Relaxed structures: Si3N4

A uniaxial stress strained Si3N4 along [001]. Positive strain is tensile. The atoms and the rest of the lattice relaxed, so that the only stress is the imposed one.

Si3N4 (Fd-3m), relaxed in MS0 (VASP):
{"group": "Fd-3m", "origin": 2, "cell": {"a": 7.732}, "sites": [["N", "32e", 0.0075, 0.0075, 0.7425], ["Si", "8a", 0.125, 0.125, 0.125], ["Si", "16d", 0, 0, 0.5]]}

Si3N4 (Fd-3m), +0.8% uniaxial strain along [001], relaxed in r2SCAN (VASP):
{"group": "I4_1/amd", "origin": 2, "cell": {"a": 5.456, "c": 7.793}, "sites": [["N", "16h", 0, 0.0144, 0.2578], ["Si", "4a", 0, 0.25, 0.875], ["Si", "8d", 0, 0, 0.5]]}

Si3N4 (Fd-3m), +0.8% uniaxial strain along [001], relaxed in PBEsol (Quantum ESPRESSO):
{"group": "I4_1/amd", "origin": 2, "cell": {"a": 5.466, "c": 7.808}, "sites": [["N", "16h", 0, 0.0145, 0.258], ["Si", "4a", 0, 0.25, 0.875], ["Si", "8d", 0, 0, 0.5]]}

Si3N4 (Fd-3m), +0.8% uniaxial strain along [001], relaxed in LDA (VASP):
{"group": "I4_1/amd", "origin": 2, "cell": {"a": 5.439, "c": 7.769}, "sites": [["N", "16h", 0, 0.0144, 0.2579], ["Si", "4a", 0, 0.25, 0.875], ["Si", "8d", 0, 0, 0.5]]}

Si3N4 (Fd-3m), +0.8% uniaxial strain along [001], relaxed in MS0 (VASP):
{"group": "I4_1/amd", "origin": 2, "cell": {"a": 5.456, "c": 7.794}, "sites": [["N", "16h", 0, 0.0147, 0.258], ["Si", "4a", 0, 0.25, 0.875], ["Si", "8d", 0, 0, 0.5]]}

Si3N4 (Fd-3m), +0.8% uniaxial strain along [001], relaxed in LAK (VASP):
{"group": "I4_1/amd", "origin": 2, "cell": {"a": 5.463, "c": 7.803}, "sites": [["N", "16h", 0, 0.0144, 0.2578], ["Si", "4a", 0, 0.25, 0.875], ["Si", "8d", 0, 0, 0.5]]}

Si3N4 (Fd-3m), +1.6% uniaxial strain along [001], relaxed in r2SCAN (VASP):
{"group": "I4_1/amd", "origin": 2, "cell": {"a": 5.445, "c": 7.855}, "sites": [["N", "16h", 0, 0.0141, 0.2582], ["Si", "4a", 0, 0.25, 0.875], ["Si", "8d", 0, 0, 0.5]]}

Si3N4 (Fd-3m), +1.6% uniaxial strain along [001], relaxed in PBEsol (Quantum ESPRESSO):
{"group": "I4_1/amd", "origin": 2, "cell": {"a": 5.455, "c": 7.87}, "sites": [["N", "16h", 0, 0.014, 0.2584], ["Si", "4a", 0, 0.25, 0.875], ["Si", "8d", 0, 0, 0.5]]}

Si3N4 (Fd-3m), +1.6% uniaxial strain along [001], relaxed in LDA (VASP):
{"group": "I4_1/amd", "origin": 2, "cell": {"a": 5.428, "c": 7.831}, "sites": [["N", "16h", 0, 0.014, 0.2584], ["Si", "4a", 0, 0.25, 0.875], ["Si", "8d", 0, 0, 0.5]]}

Si3N4 (Fd-3m), +1.6% uniaxial strain along [001], relaxed in MS0 (VASP):
{"group": "I4_1/amd", "origin": 2, "cell": {"a": 5.445, "c": 7.856}, "sites": [["N", "16h", 0, 0.0143, 0.2584], ["Si", "4a", 0, 0.25, 0.875], ["Si", "8d", 0, 0, 0.5]]}

Si3N4 (Fd-3m), +1.6% uniaxial strain along [001], relaxed in LAK (VASP):
{"group": "I4_1/amd", "origin": 2, "cell": {"a": 5.452, "c": 7.865}, "sites": [["N", "16h", 0, 0.0142, 0.2581], ["Si", "4a", 0, 0.25, 0.875], ["Si", "8d", 0, 0, 0.5]]}

Si3N4 (Fd-3m), +2.4% uniaxial strain along [001], relaxed in r2SCAN (VASP):
{"group": "I4_1/amd", "origin": 2, "cell": {"a": 5.435, "c": 7.917}, "sites": [["N", "16h", 0, 0.0138, 0.2585], ["Si", "4a", 0, 0.25, 0.875], ["Si", "8d", 0, 0, 0.5]]}

Si3N4 (Fd-3m), +2.4% uniaxial strain along [001], relaxed in PBEsol (Quantum ESPRESSO):
{"group": "I4_1/amd", "origin": 2, "cell": {"a": 5.444, "c": 7.931}, "sites": [["N", "16h", 0, 0.0137, 0.2588], ["Si", "4a", 0, 0.25, 0.875], ["Si", "8d", 0, 0, 0.5]]}

Si3N4 (Fd-3m), +2.4% uniaxial strain along [001], relaxed in LDA (VASP):
{"group": "I4_1/amd", "origin": 2, "cell": {"a": 5.417, "c": 7.893}, "sites": [["N", "16h", 0, 0.0136, 0.2588], ["Si", "4a", 0, 0.25, 0.875], ["Si", "8d", 0, 0, 0.5]]}

Si3N4 (Fd-3m), +2.4% uniaxial strain along [001], relaxed in MS0 (VASP):
{"group": "I4_1/amd", "origin": 2, "cell": {"a": 5.435, "c": 7.917}, "sites": [["N", "16h", 0, 0.014, 0.2587], ["Si", "4a", 0, 0.25, 0.875], ["Si", "8d", 0, 0, 0.5]]}

Si3N4 (Fd-3m), +2.4% uniaxial strain along [001], relaxed in LAK (VASP):
{"group": "I4_1/amd", "origin": 2, "cell": {"a": 5.442, "c": 7.927}, "sites": [["N", "16h", 0, 0.0139, 0.2583], ["Si", "4a", 0, 0.25, 0.875], ["Si", "8d", 0, 0, 0.5]]}

Si3N4 (Fd-3m), +2.4% uniaxial strain along [001], other dimensions held, relaxed in r2SCAN (VASP):
{"group": "I4_1/amd", "origin": 2, "cell": {"a": 5.467, "c": 7.917}, "sites": [["N", "16h", 0, 0.0142, 0.2583], ["Si", "4a", 0, 0.25, 0.875], ["Si", "8d", 0, 0, 0.5]]}

Si3N4 (Fd-3m), +2.4% uniaxial strain along [001], other dimensions held, relaxed in PBEsol (Quantum ESPRESSO):
{"group": "I4_1/amd", "origin": 2, "cell": {"a": 5.477, "c": 7.931}, "sites": [["N", "16h", 0, 0.0142, 0.2585], ["Si", "4a", 0, 0.25, 0.875], ["Si", "8d", 0, 0, 0.5]]}

Si3N4 (Fd-3m), +2.4% uniaxial strain along [001], other dimensions held, relaxed in LDA (VASP):
{"group": "I4_1/amd", "origin": 2, "cell": {"a": 5.45, "c": 7.893}, "sites": [["N", "16h", 0, 0.0141, 0.2585], ["Si", "4a", 0, 0.25, 0.875], ["Si", "8d", 0, 0, 0.5]]}

Si3N4 (Fd-3m), +2.4% uniaxial strain along [001], other dimensions held, relaxed in MS0 (VASP):
{"group": "I4_1/amd", "origin": 2, "cell": {"a": 5.467, "c": 7.917}, "sites": [["N", "16h", 0, 0.0145, 0.2585], ["Si", "4a", 0, 0.25, 0.875], ["Si", "8d", 0, 0, 0.5]]}

Si3N4 (Fd-3m), +2.4% uniaxial strain along [001], other dimensions held, relaxed in LAK (VASP):
{"group": "I4_1/amd", "origin": 2, "cell": {"a": 5.474, "c": 7.927}, "sites": [["N", "16h", 0, 0.0143, 0.2582], ["Si", "4a", 0, 0.25, 0.875], ["Si", "8d", 0, 0, 0.5]]}
